Cd3SnS2Se2 (Pmmm)

Cd3SnS2Se2 was built from Pb3SnS2Se2 (Pmmm; itself made from PbSe by substitution) by replacing Pb by Cd.

Method
Our DFT code relaxed the cell in r2SCAN, with our DFT code's soft PAW datasets, plane waves to 500 eV, Gaussian smearing of 0.1 eV. A copy was also relaxed with PBE (our DFT code) and the machine-learned potential MACE-MPA-0.

Computing times, on virtual CPUs of a shared Intel Xeon (Granite Rapids) server
Method | k-points | One run
r2SCAN (our DFT code) | 10×7×5 | 3.8 min on 1 CPU
r2SCAN (VASP) | 10×7×5 | not given
PBE (our DFT code) | 10×7×5 | 2.4 min on 1 CPU
MACE-MPA-0 | n/a | under 1 s on 1 CPU
One run is the wall time to compute the 8-atom cell from scratch, at fixed geometry with those k-points, plus any analysis of its bands, orbitals and charges, which differs between methods.

A machine-learned potential finds that this structure, once disturbed, distorts and gains at least 15 meV per atom. The density of states is a broadened average over interpolated bands, and can be 20% or more from the value at the Fermi level itself. The formation energy's elemental references include the S8 molecule.

Structure
The crystal is orthorhombic (Pmmm). Its primitive cell in fractional coordinates:
a, b, c = 3.979, 5.723, 7.947 Å; α, β, γ = 90°, 90°, 90°
S 0.5 0 0.761
S 0.5 0 0.239
Se 0 0.5 0
Se 0 0.5 0.5
Sn 0 0 0.5
Cd 0 0 0
Cd 0.5 0.5 0.7541
Cd 0.5 0.5 0.2459

Stability
At 0 K, MACE-MPA-0 finds no imaginary vibration in a supercell of 32 atoms.

Properties
Formation energy (eV/atom): r2SCAN gives −0.611, PBE gives −0.473, MACE-MPA-0 gives −0.477
Volume per atom (Å³): r2SCAN gives 22.62, PBE gives 23.17, MACE-MPA-0 gives 23.21
Bulk modulus (GPa): MACE-MPA-0 gives 60
Density of states at E_F (states/eV per atom): r2SCAN gives 0.12, PBE gives 0.14

It has no band gap in r2SCAN.